Relaxed structures: TaNbN2

The amount of O in TaNbN2 was varied, by putting it in place of one N atom (next to 2 Nb and 4 Ta) in cells of 32, 16 and 8 atoms. In each cell the atoms and the lattice relaxed.

O substituting for N (next to 2 Nb and 4 Ta) in TaNbN2 (Pmm2), 6.25% O, relaxed in PBEsol (Quantum ESPRESSO):
{"group": "Fmm2", "cell": {"a": 11.472, "b": 11.707, "c": 10.149}, "sites": [["N", "4a", 0, 0, 0.3318], ["N", "8b", 0.25, 0.25, 0.3309], ["N", "8c", 0, 0.1243, 0.0845], ["N", "8c", 0, 0.1249, 0.5861], ["N", "8c", 0, 0.2491, 0.8314], ["N", "8d", 0.2498, 0, 0.8318], ["N", "16e", 0.25, 0.1252, 0.5853], ["Nb", "8d", 0.1248, 0, 0.5007], ["Nb", "8d", 0.1262, 0, 0.0018], ["Nb", "16e", 0.1249, 0.2498, 0.0003], ["O", "4a", 0, 0, 0.8314], ["Ta", "16e", 0.1248, 0.1249, 0.2496], ["Ta", "16e", 0.1265, 0.1262, 0.7487]]}

O substituting for N (next to 2 Nb and 4 Ta) in TaNbN2 (Pmm2), 12.5% O, relaxed in PBEsol (Quantum ESPRESSO):
{"group": "Fmm2", "cell": {"a": 5.857, "b": 11.488, "c": 10.148}, "sites": [["N", "4a", 0, 0, 0.6687], ["N", "8b", 0.25, 0.25, 0.4145], ["N", "8c", 0, 0.2497, 0.1689], ["N", "8d", 0.2498, 0, 0.9144], ["Nb", "8c", 0, 0.1248, 0.4995], ["Nb", "8c", 0, 0.126, 0.9981], ["O", "4a", 0, 0, 0.1687], ["Ta", "16e", 0.2474, 0.1263, 0.7513]]}

O substituting for N (next to 2 Nb and 4 Ta) in TaNbN2 (Pmm2), 25% O, relaxed in PBEsol (Quantum ESPRESSO):
8
Lattice="2.8955 -2.9226 0 2.8955 2.9226 0 2.8955 0 5.0641" pbc="T T T"
Nb 1.462 0 0.024
Nb 4.329 0 0.024
N 2.896 -1.451 0.874
N 2.896 1.451 0.874
Ta 4.343 -1.461 2.506
Ta 4.343 1.461 2.506
O 2.896 0 3.342
N 5.791 0 3.355
